ErNi4P2 (P42/mnm)

The starting structure is Materials Project mp-1105062.

VASP relaxed the atoms and the lattice in PBE, with PBE PAW potentials (P, Ni_pv, Er_3), a 520 eV cutoff, Gaussian smearing of 0.1 eV and 4×4×8 k-points along the computed cell's own vectors. The spins are collinear and spin–orbit coupling is left out, so no moment has an orbital part. An atom's moment is the part within a sphere round it, so the atoms' moments needn't add up to the cell's.

Computing times, on virtual CPUs of a shared server
Method | k-points | Work | Runs | Total CPU time
PBE (VASP) | 4×4×8 | 1 cell of 14 atoms, relaxed | 5 | 5.5 h
A total includes any relaxation, mostly from another method's geometry, and further runs for band edges, spin states, other properties or references, whose cells and meshes can differ.

The 4f electrons of Er are frozen in the core, as in Er³⁺, so no computed moment includes theirs. By Hund's rules the free ion has 9 μB, from spin and orbit together, and a crystal's field can lower that. The PBE formation energy is against the pure elements, each relaxed by the same method, and has no fitted corrections. In a test on known compounds, such values lay typically 0.05 eV per atom from measured enthalpies, and over 0.18 in one case of ten. It doesn't show whether the crystal is stable against other compounds.

Net spin moment of the 14-atom cell, without the 4f electrons of Er: PBE gives 0.00 μB
Formation energy: PBE gives −0.845 eV/atom
Volume: PBE gives 12.77 Å³ per atom

In PBE the state given has no atom with a moment of 0.1 μB or more, and no gap or one of under 0.1 eV. Its spins started with sizes of 1.5 μB on Ni. The crystal was first relaxed from a start with parallel spins, and two other patterns of signs were then tried at that geometry. Both ended with much the same moments as the first. An order that wasn't tried may lie lower. The relaxation kept the symmetry of the atoms and their starting spins. Any distortions of under 0.02 Å were then averaged out.

The crystal is tetragonal, P42/mnm (No. 136), with a = 7.053 Å, c = 3.595 Å. These and the sites are of the conventional cell, and the computed one has 14 atoms.

Element | Site | Position | Spin moment in PBE, without the 4f electrons of Er (μB)
P | 4g | 0.2206, 0.7794, 0 | 0.00
Ni | 8i | 0.0835, 0.3351, 0 | 0.00
Er | 2b | 0, 0, 1/2 | 0.00